Relaxed structures: PtPdNi2Ge4

A uniaxial stress strained PtPdNi2Ge4 along [010]. Positive strain is tensile. Indices refer to the conventional cell of the ordered crystal (Pm). The atoms and the rest of the lattice relaxed, so that the only stress is the imposed one.

PtPdNi2Ge4 (Pm), -1.2% uniaxial strain along [010], relaxed in PBEsol (VASP):
{"group": "Pm", "cell": {"a": 5.549, "b": 3.523, "c": 5.986, "beta": 90.02}, "sites": [["Ge", "1a", 0.1767, 0, 0.4108], ["Ge", "1a", 0.6926, 0, 0.0872], ["Ge", "1b", 0.3239, 0.5, 0.9124], ["Ge", "1b", 0.8082, 0.5, 0.5838], ["Ni", "1a", 0.502, 0, 0.6896], ["Ni", "1b", 0.9978, 0.5, 0.1908], ["Pd", "1b", 0.4895, 0.5, 0.313], ["Pt", "1a", 0.0094, 0, 0.8123]]}

PtPdNi2Ge4 (Pm), -2.4% uniaxial strain along [010], relaxed in PBEsol (VASP):
{"group": "Pm", "cell": {"a": 5.586, "b": 3.481, "c": 6.004, "beta": 90.01}, "sites": [["Ge", "1a", 0.1764, 0, 0.413], ["Ge", "1a", 0.6929, 0, 0.0849], ["Ge", "1b", 0.3242, 0.5, 0.9142], ["Ge", "1b", 0.8078, 0.5, 0.5816], ["Ni", "1a", 0.5018, 0, 0.6893], ["Ni", "1b", 0.998, 0.5, 0.1908], ["Pd", "1b", 0.4892, 0.5, 0.3133], ["Pt", "1a", 0.0096, 0, 0.8128]]}

PtPdNi2Ge4 (Pm), -3.6% uniaxial strain along [010], relaxed in PBEsol (VASP):
{"group": "Pm", "cell": {"a": 5.629, "b": 3.438, "c": 6.023, "beta": 90.01}, "sites": [["Ge", "1a", 0.1762, 0, 0.4153], ["Ge", "1a", 0.6933, 0, 0.0826], ["Ge", "1b", 0.3244, 0.5, 0.916], ["Ge", "1b", 0.8072, 0.5, 0.5795], ["Ni", "1a", 0.5016, 0, 0.6891], ["Ni", "1b", 0.9985, 0.5, 0.1909], ["Pd", "1b", 0.4889, 0.5, 0.3135], ["Pt", "1a", 0.0098, 0, 0.8132]]}

PtPdNi2Ge4 (Pm), -3.6% uniaxial strain along [010], other dimensions held, relaxed in PBEsol (VASP):
{"group": "Pm", "cell": {"a": 5.518, "b": 3.438, "c": 5.963, "beta": 90.03}, "sites": [["Ge", "1a", 0.174, 0, 0.4134], ["Ge", "1a", 0.6909, 0, 0.0844], ["Ge", "1b", 0.3273, 0.5, 0.9148], ["Ge", "1b", 0.8091, 0.5, 0.5806], ["Ni", "1a", 0.5037, 0, 0.6882], ["Ni", "1b", 0.9964, 0.5, 0.1897], ["Pd", "1b", 0.4875, 0.5, 0.3146], ["Pt", "1a", 0.011, 0, 0.8142]]}
